Orthorhombic CsRbPdIBr5 from first principles

CsRbPdIBr5 was built from Cs2PdCl6 (Fm-3m) by replacing 50% of the Cs by Rb in an ordered pattern, then replacing 83.3% of the Cl by Br in an ordered pattern, then replacing Cl by I.

The geometry is from r2SCAN (VASP, 520 eV cutoff) under symmetry constraints. Single-point runs followed with the hybrid HSE06@PBE (GPAW). Values from PBEsol (GPAW) follow a separate relaxation.

Computing times, on virtual CPUs of a shared AMD EPYC server
Method | k-points | One run
r2SCAN (VASP) | 4×4×4 | not given
r2SCAN (GPAW) | 4×4×4 | 15 min on 8 CPUs
PBEsol (GPAW) | 4×4×4 | 5 min on 2 CPUs
rSCAN (GPAW) | 4×4×4 | 7.3 min on 6 CPUs
HSE06@PBE (GPAW) | 2×2×2 | 1.7 min on 2 CPUs
One run is the wall time to compute the 9-atom cell from scratch, at fixed geometry with those k-points, plus any analysis of its bands, orbitals and charges, which differs between methods.

Spin-orbit coupling is left out of the properties listed below, though the crystal holds I. The formation energy's elemental references include the Br2 molecule and the I2 molecule.

Method | Band gap (eV) | Formation energy (eV/atom) | Volume per atom (Å³)
r2SCAN | 0.47 | −1.253 | 34.82
HSE06@PBE | 1.09 | n/a | n/a
PBEsol | 0.14 | −1.137 | 32.96

In r2SCAN the gap is indirect; the valence edge is mainly Br p and I p; the conduction edge is mainly Pd d and Br p.

At 0 K, local-orbital rev-vdW-DF2 in the program CP2K finds no imaginary vibration at the zone centre.

{"space_group": "Imm2 (No. 44)", "abc_angstrom": [7.67, 7.762, 10.527], "angles": [90, 90, 90], "sites": [["Br", "8e", 0.23, 0.2276, 0.0012], ["I", "2a", 0, 0, 0.7486], ["Br", "2a", 0, 0, 0.242], ["Pd", "2a", 0, 0, 0.0016], ["Rb", "2b", 0, 0.5, 0.2507], ["Cs", "2b", 0.5, 0, 0.2525]]}

Pd has 5 Br at 2.50 to 2.53 and 1 I at 2.66 Å.